Computed properties of Ca2Sb2O7 (P-1)

Ca2Sb2O7 was built from Ca2V2O7 (P-1) by replacing V by Sb.

Our DFT code relaxed the cell in r2SCAN, with our DFT code's soft PAW datasets, plane waves to 500 eV, Gaussian smearing of 0.02 eV. That geometry also served for the hybrid HSE06 (VASP). A copy was also relaxed with PBEsol (our DFT code).

Computing times, on virtual CPUs of a shared AMD EPYC server
Method | k-points | One run
r2SCAN (our DFT code) | 4×3×3 | 2 min on 1 CPU
PBEsol (our DFT code) | 4×3×3 | 74 s on 1 CPU
r2SCAN+rVV10 (our DFT code) | 4×3×3 | 80 s on 1 CPU
mTASK (VASP) | 4×3×3 | not given
HSE06 (VASP) | 2×2×2 | not given
One run is the wall time to compute the 22-atom cell from scratch, at fixed geometry with those k-points, plus any analysis of its bands, orbitals and charges, which differs between methods.

Spin-orbit coupling is left out of the properties listed below, though the crystal holds Sb.

data_Ca2Sb2O7
_symmetry_space_group_name_H-M 'P-1'
_symmetry_Int_Tables_number 2
_cell_length_a 6.915
_cell_length_b 7.314
_cell_length_c 7.363
_cell_angle_alpha 82.3
_cell_angle_beta 80.12
_cell_angle_gamma 63.7
loop_
_atom_site_label
_atom_site_fract_x
_atom_site_fract_y
_atom_site_fract_z
O1 0.9449 0.3624 0.0757
O2 0.1388 0.9389 0.1554
O3 0.1329 0.6044 0.4665
O4 0.2665 0.1656 0.7733
O5 0.6597 0.1184 0.4854
O6 0.3845 0.2545 0.1527
O7 0.5472 0.5621 0.2138
Ca1 0.2513 0.2477 0.4621
Ca2 0.7585 0.1489 0.1576
Sb1 0.764 0.6566 0.0541
Sb2 0.2819 0.7517 0.3396

At 0 K, r2SCAN finds no imaginary vibration at the zone centre.

Band gap (eV): r2SCAN gives 2.89, HSE06 gives 4.02, PBEsol gives 2.18
Formation energy (eV/atom): r2SCAN gives −2.181, PBEsol gives −2.039
Volume per atom (Å³): r2SCAN gives 14.92, PBEsol gives 14.83
Mean static permittivity: r2SCAN gives 9.4, PBEsol gives 10.3
Bulk modulus (GPa): PBEsol gives 81

In r2SCAN the gap is indirect; the valence edge is mainly O p.